Relaxed structures: Na2PdC2

Biaxial strain was applied to Na2PdC2 in the (0001) plane. Positive strain is tensile. Indices refer to the conventional cell of the ordered crystal (P-3m1). The atoms and the rest of the lattice relaxed, so that the only stress is the imposed one.

Na2PdC2 (P-3m1), relaxed in WC (SIESTA):
{"group": "P-3m1", "cell": {"a": 4.454, "c": 5.274}, "sites": [["C", "2c", 0, 0, 0.3771], ["Na", "2d", "1/3", "2/3", 0.7205], ["Pd", "1a", 0, 0, 0]]}

Na2PdC2 (P-3m1), -1.2% biaxial strain in the (0001) plane, relaxed in PBEsol (VASP):
{"group": "P-3m1", "cell": {"a": 4.405, "c": 5.217}, "sites": [["C", "2c", 0, 0, 0.3784], ["Na", "2d", "1/3", "2/3", 0.7189], ["Pd", "1a", 0, 0, 0]]}

Na2PdC2 (P-3m1), -1.2% biaxial strain in the (0001) plane, relaxed in WC (SIESTA):
{"group": "P-3m1", "cell": {"a": 4.401, "c": 5.281}, "sites": [["C", "2c", 0, 0, 0.3773], ["Na", "2d", "1/3", "2/3", 0.7195], ["Pd", "1a", 0, 0, 0]]}

Na2PdC2 (P-3m1), +1.2% biaxial strain in the (0001) plane, relaxed in PBEsol (VASP):
{"group": "P-3m1", "cell": {"a": 4.512, "c": 5.206}, "sites": [["C", "2c", 0, 0, 0.378], ["Na", "2d", "1/3", "2/3", 0.7214], ["Pd", "1a", 0, 0, 0]]}

Na2PdC2 (P-3m1), +1.2% biaxial strain in the (0001) plane, relaxed in WC (SIESTA):
{"group": "P-3m1", "cell": {"a": 4.508, "c": 5.269}, "sites": [["C", "2c", 0, 0, 0.3769], ["Na", "2d", "1/3", "2/3", 0.7212], ["Pd", "1a", 0, 0, 0]]}

Na2PdC2 (P-3m1), +2.4% biaxial strain in the (0001) plane, relaxed in PBEsol (VASP):
{"group": "P-3m1", "cell": {"a": 4.566, "c": 5.201}, "sites": [["C", "2c", 0, 0, 0.3779], ["Na", "2d", "1/3", "2/3", 0.7227], ["Pd", "1a", 0, 0, 0]]}

Na2PdC2 (P-3m1), +2.4% biaxial strain in the (0001) plane, relaxed in LDA (Quantum ESPRESSO):
{"group": "P-3m1", "cell": {"a": 4.456, "c": 5.172}, "sites": [["C", "2c", 0, 0, 0.378], ["Na", "2d", "1/3", "2/3", 0.7231], ["Pd", "1a", 0, 0, 0]]}

Na2PdC2 (P-3m1), +2.4% biaxial strain in the (0001) plane, relaxed in WC (SIESTA):
{"group": "P-3m1", "cell": {"a": 4.561, "c": 5.264}, "sites": [["C", "2c", 0, 0, 0.3767], ["Na", "2d", "1/3", "2/3", 0.7223], ["Pd", "1a", 0, 0, 0]]}

Na2PdC2 (P-3m1), +2.4% biaxial strain in the (0001) plane, other dimensions held, relaxed in PBEsol (VASP):
{"group": "P-3m1", "cell": {"a": 4.566, "c": 5.211}, "sites": [["C", "2c", 0, 0, 0.378], ["Na", "2d", "1/3", "2/3", 0.7227], ["Pd", "1a", 0, 0, 0]]}

Na2PdC2 (P-3m1), +2.4% biaxial strain in the (0001) plane, other dimensions held, relaxed in WC (SIESTA):
{"group": "P-3m1", "cell": {"a": 4.561, "c": 5.274}, "sites": [["C", "2c", 0, 0, 0.3768], ["Na", "2d", "1/3", "2/3", 0.7224], ["Pd", "1a", 0, 0, 0]]}
